Relaxed structures: Cd2Zn2S3Te

In Cd2Zn2S3Te, one Te atom in 6 (next to 1 Cd and 3 Zn) was replaced by P, Se or Bi. All runs used one cell of 48 atoms, in which the atoms and the lattice relaxed.

Cd2Zn2S3Te (P3m1), relaxed in r2SCAN:
{"group": "P3m1", "cell": {"a": 4.092, "c": 27.13}, "sites": [["Cd", "1a", 0, 0, 0.0001], ["Cd", "1b", "1/3", "2/3", 0.126], ["Cd", "1c", "2/3", "1/3", 0.612], ["Cd", "1c", "2/3", "1/3", 0.8726], ["S", "1a", 0, 0, 0.4081], ["S", "1a", 0, 0, 0.9068], ["S", "1b", "1/3", "2/3", 0.0337], ["S", "1b", "1/3", "2/3", 0.298], ["S", "1b", "1/3", "2/3", 0.6454], ["S", "1c", "2/3", "1/3", 0.5183], ["Te", "1c", "2/3", "1/3", 0.1769], ["Te", "1c", "2/3", "1/3", 0.7691], ["Zn", "1a", 0, 0, 0.494], ["Zn", "1b", "1/3", "2/3", 0.384], ["Zn", "1b", "1/3", "2/3", 0.7307], ["Zn", "1c", "2/3", "1/3", 0.2739]]}

Cd2Zn2S3Te (P3m1), relaxed in PBEsol:
{"group": "P3m1", "cell": {"a": 4.054, "c": 26.948}, "sites": [["Cd", "1a", 0, 0, 0.0002], ["Cd", "1b", "1/3", "2/3", 0.1274], ["Cd", "1b", "1/3", "2/3", 0.3881], ["Cd", "1c", "2/3", "1/3", 0.8746], ["S", "1a", 0, 0, 0.0933], ["S", "1a", 0, 0, 0.5919], ["S", "1b", "1/3", "2/3", 0.4816], ["S", "1c", "2/3", "1/3", 0.3547], ["S", "1c", "2/3", "1/3", 0.7021], ["S", "1c", "2/3", "1/3", 0.9665], ["Te", "1b", "1/3", "2/3", 0.2306], ["Te", "1b", "1/3", "2/3", 0.8231], ["Zn", "1a", 0, 0, 0.5056], ["Zn", "1b", "1/3", "2/3", 0.7255], ["Zn", "1c", "2/3", "1/3", 0.2694], ["Zn", "1c", "2/3", "1/3", 0.6157]]}

Cd2Zn2S3Te (P3m1), relaxed in r2SCAN+D4:
{"group": "P3m1", "cell": {"a": 4.073, "c": 27.048}, "sites": [["Cd", "1a", 0, 0, 0], ["Cd", "1b", "1/3", "2/3", 0.126], ["Cd", "1c", "2/3", "1/3", 0.6117], ["Cd", "1c", "2/3", "1/3", 0.8725], ["S", "1a", 0, 0, 0.4081], ["S", "1a", 0, 0, 0.9068], ["S", "1b", "1/3", "2/3", 0.0337], ["S", "1b", "1/3", "2/3", 0.2981], ["S", "1b", "1/3", "2/3", 0.6453], ["S", "1c", "2/3", "1/3", 0.5181], ["Te", "1c", "2/3", "1/3", 0.1772], ["Te", "1c", "2/3", "1/3", 0.7691], ["Zn", "1a", 0, 0, 0.494], ["Zn", "1b", "1/3", "2/3", 0.3841], ["Zn", "1b", "1/3", "2/3", 0.7306], ["Zn", "1c", "2/3", "1/3", 0.2743]]}

Cd2Zn2S3Te (P3m1), relaxed in HISS:
{"group": "P3m1", "cell": {"a": 4.085, "c": 27.033}, "sites": [["Cd", "1a", 0, 0, 0.9998], ["Cd", "1b", "1/3", "2/3", 0.8743], ["Cd", "1c", "2/3", "1/3", 0.1267], ["Cd", "1c", "2/3", "1/3", 0.3874], ["S", "1a", 0, 0, 0.0931], ["S", "1a", 0, 0, 0.5919], ["S", "1b", "1/3", "2/3", 0.3545], ["S", "1b", "1/3", "2/3", 0.7026], ["S", "1b", "1/3", "2/3", 0.9667], ["S", "1c", "2/3", "1/3", 0.481], ["Te", "1c", "2/3", "1/3", 0.2303], ["Te", "1c", "2/3", "1/3", 0.8242], ["Zn", "1a", 0, 0, 0.5057], ["Zn", "1b", "1/3", "2/3", 0.2688], ["Zn", "1b", "1/3", "2/3", 0.6163], ["Zn", "1c", "2/3", "1/3", 0.7269]]}

P substituting for Te (next to 1 Cd and 3 Zn) in Cd2Zn2S3Te (P3m1), 1 in 6, spin-polarized, relaxed in r2SCAN:
{"group": "P31m", "cell": {"a": 7.007, "c": 27.186}, "sites": [["Cd", "1a", 0, 0, 0.6124], ["Cd", "1a", 0, 0, 0.8594], ["Cd", "2b", "1/3", "2/3", 0.6149], ["Cd", "2b", "1/3", "2/3", 0.8712], ["Cd", "3c", 0, 0.3305, 0.996], ["Cd", "3c", 0, 0.6661, 0.1236], ["P", "1a", 0, 0, 0.7674], ["S", "1a", 0, 0, 0.5188], ["S", "2b", "1/3", "2/3", 0.5203], ["S", "3c", 0, 0.3249, 0.9044], ["S", "3c", 0, 0.3338, 0.4093], ["S", "3c", 0, 0.6645, 0.0327], ["S", "3c", 0, 0.6669, 0.2989], ["S", "3c", 0, 0.6693, 0.6479], ["Te", "1a", 0, 0, 0.1771], ["Te", "2b", "1/3", "2/3", 0.1775], ["Te", "2b", "1/3", "2/3", 0.7682], ["Zn", "1a", 0, 0, 0.275], ["Zn", "2b", "1/3", "2/3", 0.2752], ["Zn", "3c", 0, 0.3345, 0.4959], ["Zn", "3c", 0, 0.6669, 0.3855], ["Zn", "3c", 0, 0.6999, 0.7339]]}

P substituting for Te (next to 1 Cd and 3 Zn) in Cd2Zn2S3Te (P3m1), 1 in 6, spin-polarized, relaxed in PBEsol:
{"group": "P31m", "cell": {"a": 6.947, "c": 26.972}, "sites": [["Cd", "1a", 0, 0, 0.6124], ["Cd", "1a", 0, 0, 0.8599], ["Cd", "2b", "1/3", "2/3", 0.6149], ["Cd", "2b", "1/3", "2/3", 0.8713], ["Cd", "3c", 0, 0.3305, 0.996], ["Cd", "3c", 0, 0.666, 0.1232], ["P", "1a", 0, 0, 0.7681], ["S", "1a", 0, 0, 0.5189], ["S", "2b", "1/3", "2/3", 0.5205], ["S", "3c", 0, 0.3249, 0.9043], ["S", "3c", 0, 0.3338, 0.4093], ["S", "3c", 0, 0.6645, 0.0324], ["S", "3c", 0, 0.6669, 0.2987], ["S", "3c", 0, 0.6693, 0.6479], ["Te", "1a", 0, 0, 0.1769], ["Te", "2b", "1/3", "2/3", 0.1773], ["Te", "2b", "1/3", "2/3", 0.7685], ["Zn", "1a", 0, 0, 0.2748], ["Zn", "2b", "1/3", "2/3", 0.2751], ["Zn", "3c", 0, 0.3345, 0.4961], ["Zn", "3c", 0, 0.6669, 0.3855], ["Zn", "3c", 0, 0.6995, 0.7339]]}

P substituting for Te (next to 1 Cd and 3 Zn) in Cd2Zn2S3Te (P3m1), 1 in 6, spin-polarized, relaxed in r2SCAN+D4:
{"group": "P31m", "cell": {"a": 6.974, "c": 27.099}, "sites": [["Cd", "1a", 0, 0, 0.6122], ["Cd", "1a", 0, 0, 0.8592], ["Cd", "2b", "1/3", "2/3", 0.6147], ["Cd", "2b", "1/3", "2/3", 0.871], ["Cd", "3c", 0, 0.3304, 0.9959], ["Cd", "3c", 0, 0.666, 0.1236], ["P", "1a", 0, 0, 0.7674], ["S", "1a", 0, 0, 0.5187], ["S", "2b", "1/3", "2/3", 0.5202], ["S", "3c", 0, 0.3246, 0.9044], ["S", "3c", 0, 0.3338, 0.4093], ["S", "3c", 0, 0.6645, 0.0328], ["S", "3c", 0, 0.6669, 0.299], ["S", "3c", 0, 0.6692, 0.6478], ["Te", "1a", 0, 0, 0.1774], ["Te", "2b", "1/3", "2/3", 0.1778], ["Te", "2b", "1/3", "2/3", 0.7682], ["Zn", "1a", 0, 0, 0.2752], ["Zn", "2b", "1/3", "2/3", 0.2754], ["Zn", "3c", 0, 0.3345, 0.4959], ["Zn", "3c", 0, 0.6669, 0.3856], ["Zn", "3c", 0, 0.6997, 0.7337]]}

Se substituting for Te (next to 1 Cd and 3 Zn) in Cd2Zn2S3Te (P3m1), 1 in 6, relaxed in r2SCAN:
{"group": "P31m", "cell": {"a": 7.059, "c": 27.071}, "sites": [["Cd", "1a", 0, 0, 0.6117], ["Cd", "1a", 0, 0, 0.8665], ["Cd", "2b", "1/3", "2/3", 0.6142], ["Cd", "2b", "1/3", "2/3", 0.8722], ["Cd", "3c", 0, 0.331, 0.9983], ["Cd", "3c", 0, 0.6661, 0.125], ["S", "1a", 0, 0, 0.5184], ["S", "2b", "1/3", "2/3", 0.52], ["S", "3c", 0, 0.3286, 0.9049], ["S", "3c", 0, 0.3338, 0.4088], ["S", "3c", 0, 0.6649, 0.0325], ["S", "3c", 0, 0.6669, 0.2982], ["S", "3c", 0, 0.6698, 0.6473], ["Se", "1a", 0, 0, 0.7678], ["Te", "1a", 0, 0, 0.1764], ["Te", "2b", "1/3", "2/3", 0.1767], ["Te", "2b", "1/3", "2/3", 0.7689], ["Zn", "1a", 0, 0, 0.2738], ["Zn", "2b", "1/3", "2/3", 0.274], ["Zn", "3c", 0, 0.3345, 0.495], ["Zn", "3c", 0, 0.6669, 0.3844], ["Zn", "3c", 0, 0.6825, 0.733]]}

Se substituting for Te (next to 1 Cd and 3 Zn) in Cd2Zn2S3Te (P3m1), 1 in 6, relaxed in PBEsol:
{"group": "P31m", "cell": {"a": 6.996, "c": 26.879}, "sites": [["Cd", "1a", 0, 0, 0.6116], ["Cd", "1a", 0, 0, 0.8668], ["Cd", "2b", "1/3", "2/3", 0.6141], ["Cd", "2b", "1/3", "2/3", 0.8721], ["Cd", "3c", 0, 0.3311, 0.9981], ["Cd", "3c", 0, 0.6661, 0.1244], ["S", "1a", 0, 0, 0.5184], ["S", "2b", "1/3", "2/3", 0.5201], ["S", "3c", 0, 0.3289, 0.9049], ["S", "3c", 0, 0.3338, 0.4088], ["S", "3c", 0, 0.6649, 0.0324], ["S", "3c", 0, 0.6669, 0.2981], ["S", "3c", 0, 0.6698, 0.6472], ["Se", "1a", 0, 0, 0.7683], ["Te", "1a", 0, 0, 0.1763], ["Te", "2b", "1/3", "2/3", 0.1767], ["Te", "2b", "1/3", "2/3", 0.7691], ["Zn", "1a", 0, 0, 0.2741], ["Zn", "2b", "1/3", "2/3", 0.2743], ["Zn", "3c", 0, 0.3346, 0.4953], ["Zn", "3c", 0, 0.6669, 0.3847], ["Zn", "3c", 0, 0.6828, 0.733]]}

Se substituting for Te (next to 1 Cd and 3 Zn) in Cd2Zn2S3Te (P3m1), 1 in 6, relaxed in r2SCAN+D4:
{"group": "P31m", "cell": {"a": 7.026, "c": 26.989}, "sites": [["Cd", "1a", 0, 0, 0.6114], ["Cd", "1a", 0, 0, 0.8662], ["Cd", "2b", "1/3", "2/3", 0.614], ["Cd", "2b", "1/3", "2/3", 0.8721], ["Cd", "3c", 0, 0.3309, 0.9982], ["Cd", "3c", 0, 0.6661, 0.1249], ["S", "1a", 0, 0, 0.5182], ["S", "2b", "1/3", "2/3", 0.5199], ["S", "3c", 0, 0.3284, 0.9049], ["S", "3c", 0, 0.3338, 0.4087], ["S", "3c", 0, 0.6648, 0.0326], ["S", "3c", 0, 0.6669, 0.2983], ["S", "3c", 0, 0.6698, 0.6473], ["Se", "1a", 0, 0, 0.7677], ["Te", "1a", 0, 0, 0.1767], ["Te", "2b", "1/3", "2/3", 0.177], ["Te", "2b", "1/3", "2/3", 0.7689], ["Zn", "1a", 0, 0, 0.274], ["Zn", "2b", "1/3", "2/3", 0.2743], ["Zn", "3c", 0, 0.3346, 0.495], ["Zn", "3c", 0, 0.6669, 0.3846], ["Zn", "3c", 0, 0.6825, 0.7329]]}

Se substituting for Te (next to 1 Cd and 3 Zn) in Cd2Zn2S3Te (P3m1), 1 in 6, relaxed in HISS:
{"group": "P31m", "cell": {"a": 7.047, "c": 26.959}, "sites": [["Cd", "1a", 0, 0, 0.6125], ["Cd", "1a", 0, 0, 0.8676], ["Cd", "2b", "1/3", "2/3", 0.6149], ["Cd", "2b", "1/3", "2/3", 0.8728], ["Cd", "3c", 0, 0.3313, 0.9985], ["Cd", "3c", 0, 0.6662, 0.1246], ["S", "1a", 0, 0, 0.5193], ["S", "2b", "1/3", "2/3", 0.5207], ["S", "3c", 0, 0.3291, 0.905], ["S", "3c", 0, 0.3338, 0.4088], ["S", "3c", 0, 0.6652, 0.032], ["S", "3c", 0, 0.6668, 0.2975], ["S", "3c", 0, 0.6697, 0.6474], ["Se", "1a", 0, 0, 0.7686], ["Te", "1a", 0, 0, 0.1751], ["Te", "2b", "1/3", "2/3", 0.1754], ["Te", "2b", "1/3", "2/3", 0.7695], ["Zn", "1a", 0, 0, 0.2729], ["Zn", "2b", "1/3", "2/3", 0.2731], ["Zn", "3c", 0, 0.3344, 0.4953], ["Zn", "3c", 0, 0.6668, 0.3841], ["Zn", "3c", 0, 0.6828, 0.7336]]}

Bi substituting for Te (next to 1 Cd and 3 Zn) in Cd2Zn2S3Te (P3m1), 1 in 6, relaxed in r2SCAN:
{"group": "P31m", "cell": {"a": 7.061, "c": 27.34}, "sites": [["Bi", "1a", 0, 0, 0.7711], ["Cd", "1a", 0, 0, 0.6119], ["Cd", "1a", 0, 0, 0.8735], ["Cd", "2b", "1/3", "2/3", 0.6098], ["Cd", "2b", "1/3", "2/3", 0.8733], ["Cd", "3c", 0, 0.3349, 0.0006], ["Cd", "3c", 0, 0.6671, 0.1263], ["S", "1a", 0, 0, 0.5181], ["S", "2b", "1/3", "2/3", 0.5169], ["S", "3c", 0, 0.333, 0.4078], ["S", "3c", 0, 0.3355, 0.9086], ["S", "3c", 0, 0.664, 0.6438], ["S", "3c", 0, 0.6665, 0.2983], ["S", "3c", 0, 0.6679, 0.0352], ["Te", "1a", 0, 0, 0.1781], ["Te", "2b", "1/3", "2/3", 0.1778], ["Te", "2b", "1/3", "2/3", 0.7691], ["Zn", "1a", 0, 0, 0.2746], ["Zn", "2b", "1/3", "2/3", 0.2745], ["Zn", "3c", 0, 0.3323, 0.4933], ["Zn", "3c", 0, 0.6665, 0.3839], ["Zn", "3c", 0, 0.6681, 0.7284]]}

Bi substituting for Te (next to 1 Cd and 3 Zn) in Cd2Zn2S3Te (P3m1), 1 in 6, relaxed in PBEsol:
{"group": "P31m", "cell": {"a": 6.995, "c": 27.168}, "sites": [["Bi", "1a", 0, 0, 0.7719], ["Cd", "1a", 0, 0, 0.6116], ["Cd", "1a", 0, 0, 0.8744], ["Cd", "2b", "1/3", "2/3", 0.6095], ["Cd", "2b", "1/3", "2/3", 0.8734], ["Cd", "3c", 0, 0.3352, 0.0005], ["Cd", "3c", 0, 0.6671, 0.1258], ["S", "1a", 0, 0, 0.5182], ["S", "2b", "1/3", "2/3", 0.5169], ["S", "3c", 0, 0.333, 0.4077], ["S", "3c", 0, 0.3358, 0.9087], ["S", "3c", 0, 0.664, 0.6437], ["S", "3c", 0, 0.6665, 0.2982], ["S", "3c", 0, 0.6682, 0.0351], ["Te", "1a", 0, 0, 0.1781], ["Te", "2b", "1/3", "2/3", 0.1778], ["Te", "2b", "1/3", "2/3", 0.7696], ["Zn", "1a", 0, 0, 0.2749], ["Zn", "2b", "1/3", "2/3", 0.2747], ["Zn", "3c", 0, 0.3322, 0.4934], ["Zn", "3c", 0, 0.6665, 0.384], ["Zn", "3c", 0, 0.6679, 0.7282]]}

Bi substituting for Te (next to 1 Cd and 3 Zn) in Cd2Zn2S3Te (P3m1), 1 in 6, relaxed in r2SCAN+D4:
{"group": "P31m", "cell": {"a": 7.027, "c": 27.252}, "sites": [["Bi", "1a", 0, 0, 0.7711], ["Cd", "1a", 0, 0, 0.6118], ["Cd", "1a", 0, 0, 0.8734], ["Cd", "2b", "1/3", "2/3", 0.6096], ["Cd", "2b", "1/3", "2/3", 0.873], ["Cd", "3c", 0, 0.335, 0.0005], ["Cd", "3c", 0, 0.6671, 0.1262], ["S", "1a", 0, 0, 0.5181], ["S", "2b", "1/3", "2/3", 0.5167], ["S", "3c", 0, 0.3329, 0.4078], ["S", "3c", 0, 0.3356, 0.9086], ["S", "3c", 0, 0.6639, 0.6437], ["S", "3c", 0, 0.6665, 0.2984], ["S", "3c", 0, 0.668, 0.0352], ["Te", "1a", 0, 0, 0.1784], ["Te", "2b", "1/3", "2/3", 0.1781], ["Te", "2b", "1/3", "2/3", 0.7691], ["Zn", "1a", 0, 0, 0.2749], ["Zn", "2b", "1/3", "2/3", 0.2747], ["Zn", "3c", 0, 0.3322, 0.4933], ["Zn", "3c", 0, 0.6665, 0.3841], ["Zn", "3c", 0, 0.6681, 0.7284]]}
